Relaxed structures: BaCuP2O7

One point defect at a time was put into BaCuP2O7: O vacancy (site 2 of 7); O vacancy (site 4 of 7); O vacancy (site 6 of 7). The perfect cell has 44 atoms. Its lattice was held, and the atoms relaxed.

BaCuP2O7 (P-1), spin-polarized, relaxed in HSE06:
{"group": "P-1", "cell": {"a": 5.231, "b": 7.56, "c": 7.61, "alpha": 103.37, "beta": 91.53, "gamma": 95.47}, "sites": [["Ba", "2i", 0.1947, 0.2793, 0.4301], ["Cu", "2i", 0.1778, 0.1421, 0.9034], ["O", "2i", 0.0928, 0.8348, 0.9139], ["O", "2i", 0.0933, 0.8901, 0.2927], ["O", "2i", 0.2165, 0.5313, 0.7466], ["O", "2i", 0.2723, 0.6258, 0.0857], ["O", "2i", 0.2976, 0.6578, 0.4223], ["O", "2i", 0.4243, 0.1257, 0.7134], ["O", "2i", 0.4364, 0.2197, 0.1031], ["P", "2i", 0.2889, 0.6924, 0.8993], ["P", "2i", 0.3122, 0.767, 0.2801]]}

BaCuP2O7 (P-1), spin-polarized, relaxed in PBEsol:
{"group": "P-1", "cell": {"a": 5.207, "b": 7.462, "c": 7.554, "alpha": 103.26, "beta": 91.94, "gamma": 95.7}, "sites": [["Ba", "2i", 0.1879, 0.2768, 0.4279], ["Cu", "2i", 0.1774, 0.1446, 0.9024], ["O", "2i", 0.0911, 0.889, 0.297], ["O", "2i", 0.0938, 0.8367, 0.9172], ["O", "2i", 0.2076, 0.5254, 0.7447], ["O", "2i", 0.2742, 0.6187, 0.0882], ["O", "2i", 0.3047, 0.656, 0.4297], ["O", "2i", 0.4203, 0.121, 0.7101], ["O", "2i", 0.4327, 0.2239, 0.1054], ["P", "2i", 0.2878, 0.6887, 0.9], ["P", "2i", 0.315, 0.7654, 0.2835]]}

A neutral O vacancy (site 2 of 7) in BaCuP2O7 (P-1), 44-atom cell, spin-polarized, relaxed in HSE06:
43
Lattice="-4.5126 -7.5236 0.0365 5.0739 -1.7826 7.3635 -5.387 -1.7779 7.4308" pbc="T T T"
Cu -0.686 -1.309 0.635
O 0.583 -1.337 2.133
O -3.486 -3.32 3.111
Ba -3.79 -6.17 3.232
Ba -0.966 -3.108 4.243
O -1.197 -5.955 4.315
O -5.194 -7.965 5.278
O -7.733 -7.849 5.345
O -2.502 -7.841 5.302
P -1.202 -7.047 5.349
P -6.427 -7.057 5.38
O 1.41 -4.899 5.511
O -4.106 -4.611 5.571
P 1.644 -3.928 6.614
O 3.026 -3.26 6.577
Cu -3.826 -8.109 6.715
O -2.441 -3.108 6.727
O 0.487 -2.899 6.707
O -1.119 -6.351 6.794
O -6.345 -6.347 6.818
P -3.859 -3.759 6.793
O -0.031 -8.252 8
O 1.572 -4.748 7.996
O -5.297 -8.243 8.069
P -1.177 -7.222 8.15
O -3.675 -4.793 8.084
Cu -1.025 -3.027 8.098
O -2.546 -7.892 8.172
O -7.802 -7.824 8.223
P -6.413 -7.183 8.195
O -6.157 -6.261 9.332
O -0.928 -6.314 9.301
P 1.641 -4.018 9.427
P -3.601 -4.073 9.507
O 2.946 -3.243 9.476
O 0.396 -3.119 9.503
O -2.277 -3.308 9.572
Ba -3.918 -7.962 10.595
O -3.662 -5.12 10.586
Ba -1.05 -4.902 11.567
O -1.332 -7.777 11.683
O -5.345 -9.724 12.669
Cu -3.983 -9.754 14.111

A neutral O vacancy (site 2 of 7) in BaCuP2O7 (P-1), 44-atom cell, spin-polarized, relaxed in PBEsol:
43
Lattice="-4.4811 -7.4168 0.0552 5.0247 -1.7678 7.2901 -5.3895 -1.7473 7.3982" pbc="T T T"
Cu -0.664 -1.288 0.617
O -2.099 -1.415 2.147
O 0.573 -1.308 2.124
Ba -3.813 -6.087 3.204
O -3.442 -3.307 3.162
O -1.24 -5.839 4.241
Ba -0.928 -3.046 4.221
O -5.171 -7.835 5.223
O -2.524 -7.758 5.241
O -7.727 -7.771 5.304
P -6.43 -6.94 5.34
P -1.227 -6.936 5.286
O 1.359 -4.89 5.46
O -4.169 -4.567 5.555
O 3.017 -3.242 6.499
P 1.624 -3.914 6.567
Cu -3.831 -7.978 6.673
O -1.146 -6.217 6.732
O -2.44 -3.067 6.685
O 0.463 -2.869 6.676
O -6.357 -6.21 6.779
P -3.856 -3.732 6.781
O -0.058 -8.162 7.926
O -5.294 -8.14 8.014
O 1.567 -4.744 7.956
O -2.579 -7.764 8.144
P -1.194 -7.103 8.092
O -3.672 -4.775 8.06
Cu -1.023 -3.006 8.052
O -7.81 -7.705 8.215
P -6.408 -7.062 8.16
O -0.909 -6.189 9.245
O -6.122 -6.136 9.302
P 1.629 -3.988 9.387
P -3.599 -4.013 9.483
O -2.273 -3.229 9.532
O 0.359 -3.098 9.469
Ba -3.964 -7.876 10.524
O -3.653 -5.055 10.582
Ba -1.061 -4.807 11.498
O -1.403 -7.641 11.556
O -5.355 -9.579 12.557
Cu -4.013 -9.626 14.012

A neutral O vacancy (site 2 of 7) in BaCuP2O7 (P-1), 44-atom cell, spin-polarized, relaxed in r2SCAN:
43
Lattice="-4.4968 -7.3749 0.0268 5.0791 -1.7517 7.3662 -5.3706 -1.7318 7.4221" pbc="T T T"
Cu -0.683 -1.294 0.63
O 0.557 -1.326 2.152
O -3.468 -3.273 3.147
Ba -3.778 -6.062 3.194
O -1.191 -5.819 4.268
Ba -0.947 -3.021 4.255
O -5.142 -7.772 5.247
O -7.684 -7.731 5.314
O -2.462 -7.731 5.275
P -6.402 -6.892 5.348
P -1.181 -6.899 5.318
O 1.427 -4.887 5.544
O -4.081 -4.586 5.591
P 1.659 -3.893 6.631
O 3.034 -3.207 6.582
Cu -3.796 -7.927 6.691
O -2.417 -3.051 6.73
O 0.492 -2.867 6.721
O -6.341 -6.167 6.781
O -1.118 -6.179 6.755
P -3.829 -3.719 6.802
O -5.265 -8.058 8.034
O -0.007 -8.072 7.973
O 1.601 -4.701 8.028
O -2.525 -7.734 8.149
P -1.161 -7.045 8.122
O -3.644 -4.735 8.109
Cu -1.01 -2.988 8.103
O -7.775 -7.665 8.196
P -6.39 -7.003 8.164
O -6.143 -6.071 9.298
O -0.922 -6.122 9.266
P -3.586 -3.988 9.527
P 1.652 -3.948 9.451
O 0.38 -3.077 9.521
O 2.932 -3.131 9.502
O -2.281 -3.183 9.58
Ba -3.895 -7.819 10.56
O -3.629 -5.027 10.62
O -1.323 -7.589 11.641
Ba -1.022 -4.778 11.587
O -5.287 -9.509 12.635
Cu -3.939 -9.542 14.082

A neutral O vacancy (site 4 of 7) in BaCuP2O7 (P-1), 44-atom cell, spin-polarized, relaxed in HSE06:
43
Lattice="-4.5126 -7.5236 0.0365 5.0739 -1.7826 7.3635 -5.387 -1.7779 7.4308" pbc="T T T"
Cu -0.827 -1.192 0.72
O 0.524 -1.354 2.177
O -3.474 -3.432 2.706
Ba -3.761 -6.181 3.185
Ba -1.02 -3.056 4.148
O -1.16 -5.907 4.317
O -5.174 -7.946 5.229
O -7.7 -7.846 5.337
O -2.497 -7.819 5.254
P -1.208 -7.007 5.345
P -6.407 -7.038 5.371
O -3.889 -4.716 5.479
O 1.431 -5.269 6.187
O -2.279 -3.191 6.648
Cu -3.819 -8.118 6.674
P -3.655 -3.845 6.669
O 2.962 -3.302 6.655
O 0.445 -2.991 6.708
O -6.276 -6.349 6.813
O -1.208 -6.319 6.79
O -4.779 -2.801 6.805
P 1.614 -3.996 6.947
O -5.274 -8.274 8.043
O -3.725 -4.723 8.027
O -0.05 -8.142 8.054
Cu -1.011 -3.027 8.099
O -2.575 -7.908 8.162
O -7.764 -7.799 8.22
P -6.365 -7.191 8.182
P -1.24 -7.164 8.159
P 1.614 -3.972 9.201
O -6.069 -6.275 9.316
O -1.079 -6.216 9.291
P -3.64 -4.051 9.494
O -2.332 -3.271 9.543
O 2.908 -3.176 9.481
O 0.364 -3.108 9.511
O -3.677 -5.133 10.549
Ba -3.914 -7.971 10.632
Ba -1.043 -4.858 11.606
O -1.337 -7.727 11.701
O -5.351 -9.678 12.682
Cu -3.98 -9.703 14.12

A neutral O vacancy (site 4 of 7) in BaCuP2O7 (P-1), 44-atom cell, spin-polarized, relaxed in PBEsol:
43
Lattice="-4.4811 -7.4168 0.0552 5.0247 -1.7678 7.2901 -5.3895 -1.7473 7.3982" pbc="T T T"
Cu -0.817 -1.196 0.729
O 0.506 -1.358 2.195
O -3.429 -3.406 2.758
Ba -3.782 -6.114 3.166
Ba -0.999 -3.001 4.137
O -1.199 -5.813 4.235
O -5.15 -7.816 5.185
O -2.517 -7.75 5.205
O -7.691 -7.76 5.316
P -6.405 -6.917 5.339
P -1.231 -6.908 5.286
O -3.925 -4.697 5.443
O 1.39 -5.232 6.082
Cu -3.823 -7.986 6.642
P -3.661 -3.826 6.641
O 2.946 -3.275 6.582
O -2.266 -3.182 6.591
O -1.234 -6.185 6.725
O 0.414 -2.94 6.661
O -6.274 -6.195 6.776
O -4.774 -2.756 6.797
P 1.584 -3.968 6.881
O -5.278 -8.167 7.989
O -0.075 -8.049 7.972
O -3.718 -4.718 8.004
O -2.612 -7.768 8.141
P -6.355 -7.055 8.148
P -1.253 -7.04 8.101
Cu -1.027 -3.013 8.051
O -7.776 -7.644 8.212
P 1.589 -3.941 9.147
O -1.046 -6.084 9.234
O -6.026 -6.141 9.29
O 2.879 -3.11 9.423
P -3.638 -4.017 9.469
O -2.333 -3.204 9.509
O 0.324 -3.075 9.467
O -3.655 -5.093 10.545
Ba -3.963 -7.872 10.572
Ba -1.049 -4.787 11.546
O -1.404 -7.597 11.572
O -5.355 -9.544 12.583
Cu -4.009 -9.554 14.029

A neutral O vacancy (site 4 of 7) in BaCuP2O7 (P-1), 44-atom cell, spin-polarized, relaxed in r2SCAN:
43
Lattice="-4.4968 -7.3749 0.0268 5.0791 -1.7517 7.3662 -5.3706 -1.7318 7.4221" pbc="T T T"
Cu -0.834 -1.189 0.729
O 0.495 -1.355 2.195
O -3.46 -3.378 2.749
Ba -3.743 -6.09 3.156
Ba -1.018 -2.985 4.174
O -1.152 -5.791 4.264
O -5.121 -7.764 5.201
O -2.456 -7.728 5.228
O -7.649 -7.721 5.311
P -6.374 -6.877 5.34
P -1.186 -6.877 5.312
O -3.851 -4.686 5.496
O 1.445 -5.232 6.198
Cu -3.786 -7.942 6.657
O -1.207 -6.158 6.743
P -3.635 -3.801 6.683
O 2.965 -3.249 6.662
O -2.265 -3.123 6.66
O 0.444 -2.949 6.717
O -6.253 -6.164 6.773
O -4.77 -2.764 6.815
P 1.619 -3.951 6.96
O -5.241 -8.085 8.018
O -0.026 -7.965 8.029
O -2.553 -7.745 8.147
P -1.22 -6.986 8.129
O -3.688 -4.674 8.051
Cu -1.009 -2.982 8.11
O -7.735 -7.619 8.195
P -6.336 -7 8.152
O -1.061 -6.013 9.243
P 1.619 -3.902 9.22
O -6.049 -6.068 9.279
P -3.625 -3.978 9.511
O 0.351 -3.051 9.524
O 2.896 -3.068 9.494
O -2.34 -3.15 9.557
Ba -3.888 -7.822 10.599
O -3.64 -5.047 10.582
Ba -1.009 -4.745 11.622
O -1.318 -7.545 11.656
O -5.291 -9.479 12.651
Cu -3.935 -9.475 14.097

A neutral O vacancy (site 6 of 7) in BaCuP2O7 (P-1), 44-atom cell, spin-polarized, relaxed in HSE06:
43
Lattice="-4.5126 -7.5236 0.0365 5.0739 -1.7826 7.3635 -5.387 -1.7779 7.4308" pbc="T T T"
Cu -0.834 -1.226 0.708
O 0.533 -1.33 2.161
Ba -3.811 -6.105 3.14
O -3.491 -3.298 3.133
Ba -0.925 -3.115 4.223
O -1.397 -6.141 4.33
O -5.076 -7.888 5.244
O -7.648 -7.897 5.344
P -1.398 -7.173 5.448
P -6.371 -7.051 5.38
O -3.892 -4.838 5.546
O 1.313 -4.838 5.5
Cu -3.635 -7.995 6.618
P 1.582 -3.897 6.623
O -2.257 -3.251 6.641
O 2.971 -3.26 6.592
P -3.635 -3.908 6.677
O 0.484 -2.818 6.729
O -6.313 -6.347 6.823
O -1.079 -6.313 6.823
O -4.758 -2.853 6.796
O 1.506 -4.722 8.008
O -5.278 -8.244 8.069
O -0.038 -8.217 8.063
O -3.706 -4.739 8.057
Cu -0.991 -2.955 8.102
O -7.794 -7.838 8.186
O -2.535 -7.823 8.184
P -6.402 -7.207 8.189
P -1.156 -7.154 8.178
O -6.179 -6.292 9.349
O -0.914 -6.251 9.336
P 1.603 -4.006 9.442
P -3.622 -4.017 9.49
O -2.316 -3.232 9.525
O 2.914 -3.229 9.478
O 0.378 -3.091 9.552
Ba -3.964 -7.978 10.617
O -3.65 -5.085 10.552
Ba -1.046 -4.907 11.627
O -1.342 -7.752 11.699
O -5.494 -9.828 12.733
Cu -3.996 -9.86 14.09

A neutral O vacancy (site 6 of 7) in BaCuP2O7 (P-1), 44-atom cell, spin-polarized, relaxed in PBEsol:
43
Lattice="-4.4811 -7.4168 0.0552 5.0247 -1.7678 7.2901 -5.3895 -1.7473 7.3982" pbc="T T T"
Cu -0.83 -1.239 0.711
O 0.51 -1.332 2.173
Ba -3.841 -6.043 3.119
O -3.45 -3.28 3.174
Ba -0.905 -3.053 4.209
O -1.432 -6.017 4.259
O -5.056 -7.773 5.189
O -7.644 -7.807 5.317
P -6.366 -6.937 5.347
P -1.407 -7.042 5.395
O 1.238 -4.811 5.44
O -3.925 -4.817 5.51
Cu -3.618 -7.875 6.546
O 2.958 -3.255 6.512
P -3.641 -3.886 6.649
P 1.547 -3.873 6.57
O -2.246 -3.238 6.586
O 0.465 -2.761 6.702
O -6.308 -6.206 6.786
O -1.102 -6.16 6.762
O -4.758 -2.809 6.788
O -5.277 -8.138 8.027
O -0.06 -8.113 7.976
O -3.7 -4.734 8.033
O 1.479 -4.717 7.957
O -2.563 -7.697 8.133
P -1.172 -7.03 8.118
Cu -1.012 -2.931 8.055
O -7.806 -7.692 8.18
P -6.389 -7.08 8.16
O -6.142 -6.158 9.326
O -0.904 -6.13 9.286
P 1.575 -3.975 9.39
O 2.882 -3.165 9.419
P -3.623 -3.979 9.461
O -2.323 -3.161 9.49
O 0.328 -3.069 9.515
Ba -3.989 -7.872 10.529
O -3.631 -5.04 10.547
O -1.406 -7.625 11.574
Ba -1.043 -4.831 11.562
O -5.497 -9.671 12.636
Cu -4.019 -9.705 13.998

A neutral O vacancy (site 6 of 7) in BaCuP2O7 (P-1), 44-atom cell, spin-polarized, relaxed in r2SCAN:
43
Lattice="-4.4968 -7.3749 0.0268 5.0791 -1.7517 7.3662 -5.3706 -1.7318 7.4221" pbc="T T T"
Cu -0.844 -1.225 0.72
O 0.503 -1.329 2.179
Ba -3.795 -6.011 3.108
O -3.47 -3.252 3.167
Ba -0.917 -3.05 4.247
O -1.356 -5.949 4.291
O -5.039 -7.734 5.211
O -7.611 -7.774 5.307
P -6.345 -6.906 5.341
P -1.356 -6.984 5.41
O 1.35 -4.818 5.526
O -3.862 -4.809 5.565
Cu -3.611 -7.817 6.588
P 1.597 -3.86 6.642
O 2.978 -3.195 6.607
P -3.62 -3.863 6.692
O -2.247 -3.187 6.653
O 0.484 -2.792 6.747
O -6.3 -6.176 6.773
O -1.071 -6.123 6.791
O -4.753 -2.815 6.807
O -5.245 -8.058 8.045
O -0.011 -8.033 8.028
O 1.538 -4.682 8.036
P -1.137 -6.976 8.15
O -3.675 -4.692 8.081
Cu -0.989 -2.918 8.111
O -7.765 -7.674 8.158
O -2.51 -7.664 8.15
P -6.375 -7.025 8.156
O -6.169 -6.085 9.302
O -0.906 -6.066 9.307
P -3.611 -3.945 9.506
P 1.611 -3.942 9.462
O -2.326 -3.119 9.54
O 2.899 -3.118 9.496
O 0.359 -3.057 9.566
Ba -3.928 -7.825 10.576
O -3.621 -5.001 10.585
O -1.316 -7.588 11.645
Ba -1.016 -4.8 11.644
O -5.427 -9.587 12.693
Cu -3.951 -9.635 14.061
